Relaxed structures: EuGa4

In EuGa4, a fraction x of the Ga atoms was replaced by Al. Every composition used one cell of 5 atoms with 4 of these sites, and the atoms and the lattice relaxed.

EuAl4 (I4/mmm), spin-polarized, relaxed in PBE (VASP):
{"group": "I4/mmm", "cell": {"a": 4.343, "c": 11.186}, "sites": [["Al", "4d", 0, 0.5, 0.25], ["Al", "4e", 0, 0, 0.3864], ["Eu", "2a", 0, 0, 0]]}
